Computed properties of PbCd3S4 (Cc)

PbCd3S4 was derived from PbCd3S4 (Pm; itself made from CdS by substitution) by rearranging the Cd and Pb atoms into a pattern of space group P1.

HSE06: hybrid DFT (VASP), gave the structure
r2SCAN: meta-GGA DFT (VASP), relaxed for itself
PET-OMAD-S+D3(BJ): machine-learned potential, relaxed for itself

Computing times, on virtual CPUs of a shared Intel Xeon server
Method | k-points | One run
HSE06 (VASP) | 2×2×2 | 5.5 min on 12 CPUs
r2SCAN (VASP) | 4×4×4 | 3.3 min on 8 CPUs
TASK (VASP) | 4×4×4 | 5.9 min on 4 CPUs
PBE0 (VASP) | 2×2×2 | 4.2 min on 16 CPUs
PET-OMAD-S+D3(BJ) | n/a | under 1 s on 1 CPU
One run is the wall time to compute the 16-atom cell from scratch, at fixed geometry with those k-points, plus any analysis of its bands, orbitals and charges, which differs between methods. Semilocal runs correct the energies, forces and stresses of HSE06 (VASP) for a coarse k-mesh, and a single run's time leaves them out.

An atom moved by 1.0 Å as the cell relaxed, so its bonds may not be those that it was built with. Spin-orbit coupling is left out of the properties listed below, though the crystal holds Pb. The formation energy's elemental references include the S8 molecule. The HSE06 k-mesh is coarse, which can put its gap about 0.05 eV off.

Monoclinic, Cc (No. 9), with a = 8.307 Å, b = 14.570 Å, c = 8.181 Å, β = 119.8°
S 4a (0.071, 0.0368, 0.868), 4a (0.083, 0.4754, 0.437), 4a (0.271, 0.2423, 0.315), 4a (0.323, 0.7131, 0.370)
Cd 4a (0.386, 0.5464, 0.500), 4a (0.106, 0.2059, 0.964), 4a (0.132, 0.6960, 0.011)
Pb 4a (0.381, 0.0747, 0.544)

At 0 K, PET-OMAD-S+D3(BJ) finds no imaginary vibration at the zone centre.

Property | Method and value
Band gap (eV) | HSE06 gives 1.92, r2SCAN gives 1.52
Formation energy (eV/atom) | HSE06 gives −0.623, r2SCAN gives −0.695, PET-OMAD-S+D3(BJ) gives −0.580
Volume per atom (Å³) | HSE06 gives 26.85, r2SCAN gives 26.43, PET-OMAD-S+D3(BJ) gives 24.45
Bulk modulus (GPa) | PET-OMAD-S+D3(BJ) gives 42

In HSE06 the gap is indirect; the conduction edge is mainly Cd s and S s. PBE0 typically makes a semiconductor's gap 0.5 eV too wide. The hybrid PBE0 in the program VASP disagrees on the band gap, giving 2.54 eV. TASK in the program VASP disagrees on the band gap, giving 2.41 eV.